Relaxed structures: TaNbRe2

In TaNbRe2, every Ta atom was replaced by Zr, Mo or Hf. Each began in the structure of TaNbRe2, and the atoms and the lattice relaxed within its symmetry.

ZrNbRe2 (C2/m), relaxed in PBEsol (VASP):
{"group": "C2/m", "cell": {"a": 5.57, "b": 8.973, "c": 2.8, "beta": 110.16}, "sites": [["Nb", "2b", 0, 0.5, 0], ["Re", "4f", 0.25, 0.25, 0.5], ["Zr", "2a", 0, 0, 0]]}

MoNbRe2 (C2/m), relaxed in PBEsol (VASP):
{"group": "C2/m", "cell": {"a": 5.419, "b": 8.867, "c": 2.719, "beta": 109.57}, "sites": [["Mo", "2a", 0, 0, 0], ["Nb", "2b", 0, 0.5, 0], ["Re", "4f", 0.25, 0.25, 0.5]]}

HfNbRe2 (C2/m), relaxed in PBEsol (VASP):
{"group": "C2/m", "cell": {"a": 5.578, "b": 8.886, "c": 2.812, "beta": 110.65}, "sites": [["Hf", "2a", 0, 0, 0], ["Nb", "2b", 0, 0.5, 0], ["Re", "4f", 0.25, 0.25, 0.5]]}

HfNbRe2 (C2/m), held on the lattice of TaNbRe2, relaxed in r2SCAN (VASP):
{"group": "C2/m", "cell": {"a": 5.552, "b": 8.93, "c": 2.773, "beta": 110.0}, "sites": [["Hf", "2a", 0, 0, 0], ["Nb", "2b", 0, 0.5, 0], ["Re", "4f", 0.25, 0.25, 0.5]]}

HfNbRe2 (C2/m), held on the lattice of TaNbRe2, relaxed in PBEsol (VASP):
{"group": "C2/m", "cell": {"a": 5.515, "b": 8.892, "c": 2.754, "beta": 110.03}, "sites": [["Hf", "2a", 0, 0, 0], ["Nb", "2b", 0, 0.5, 0], ["Re", "4f", 0.25, 0.25, 0.5]]}
